Relaxed structures: Y2Sc3N5

In Y2Sc3N5, one N atom in 15 (next to 3 Sc and 3 Y) was replaced by C or O. All runs used one cell of 30 atoms, in which the atoms and the lattice relaxed.

O substituting for N (next to 3 Sc and 3 Y) in Y2Sc3N5 (C2/m), 1 in 15, relaxed in PBEsol (Quantum ESPRESSO):
30
Lattice="-5.4168 -4.911 0.0094 -5.4168 4.911 0.0094 3.9515 0 -6.987" pbc="T T T"
Sc -1.457 -0.006 -6.976
Sc -1.457 3.28 -6.976
N -2.96 -1.636 -6.331
N 2.457 -0.001 -6.341
N -2.98 1.637 -6.324
Sc 1.014 -1.599 -5.666
Sc -4.403 -0.038 -5.657
Sc 0.982 1.637 -5.647
N -5.838 -1.625 -4.986
N -0.422 -0.012 -4.995
O -5.853 1.637 -4.974
Y -1.975 -1.628 -4.2
Y -7.392 -0.009 -4.19
Y -1.968 1.637 -4.224
N -3.433 -3.274 -3.496
N -3.446 -0.002 -3.501
N -3.446 3.276 -3.501
Y -4.915 -1.638 -2.755
Y 0.501 0.001 -2.765
Y -4.907 1.637 -2.723
N -1.04 -1.64 -1.996
N -6.457 0.003 -1.987
N -1.036 1.637 -1.964
Sc -7.864 -1.638 -1.32
Sc -2.447 0.001 -1.329
Sc -7.867 1.637 -1.309
N -3.931 -1.646 -0.613
N -9.348 0.009 -0.603
N -3.928 1.637 -0.643
Sc -5.442 -3.274 -0.027
